Computed properties of Mg3Co5O8 (P3m1)

This crystal was derived from Mg3Zn5O8 (P3m1; itself made from ZnO by substitution) by replacing Zn by Co.

How was it computed?
The geometry is from PBEsol (VASP, 520 eV cutoff) under symmetry constraints. Values from the machine-learned potential MACE-MPA-0 follow a separate relaxation.

Computing times, on virtual CPUs of a shared server
Method | k-points | One run
PBEsol (VASP) | 11×11×2 | 5.5 min on 16 CPUs
MACE-MPA-0 | n/a | 1.1 s on 1 CPU
One run is the wall time to compute the 16-atom cell from scratch, at fixed geometry with those k-points, plus any analysis of its bands, orbitals and charges, which differs between methods.

PBEsol often misses the gap of magnetic compounds like this one. Bulk Mg3Co5O8 was computed with parallel spins. At its relaxed geometry under PBEsol, the lower of two antiparallel starts ends about 25 meV per magnetic atom lower, so the moment, gap and stability given are not the ground state's.

What does the calculation predict?
Method | Formation energy (eV/atom) | Spin moment per atom (μB) | Volume per atom (Å³) | Bulk modulus (GPa)
PBEsol | −1.388 | 0.92 | 11.39 | n/a
MACE-MPA-0 | n/a | n/a | 12.32 | 140

It has no band gap in PBEsol.

What is known of its stability?
At 0 K, MACE-MPA-0 finds no imaginary vibration in a supercell of 64 atoms.

Where are the atoms?
Trigonal, P3m1 (No. 156), with a = 3.211 Å, c = 20.409 Å
O 1c (2/3, 1/3, 0.2211), 1b (1/3, 2/3, 0.0951), 1c (2/3, 1/3, 0.4736), 1b (1/3, 2/3, 0.3469), 1c (2/3, 1/3, 0.7187), 1b (1/3, 2/3, 0.5970), 1c (2/3, 1/3, 0.9696), 1b (1/3, 2/3, 0.8440)
Mg 1b (1/3, 2/3, 0.9975), 1b (1/3, 2/3, 0.2497), 1b (1/3, 2/3, 0.7458)
Co 1c (2/3, 1/3, 0.1255), 1c (2/3, 1/3, 0.3797), 1c (2/3, 1/3, 0.6216), 1b (1/3, 2/3, 0.5012), 1c (2/3, 1/3, 0.8736)

Mg has 4 O at 1.93 to 2.00 Å; Co has 4 O at 1.92 to 1.98 Å.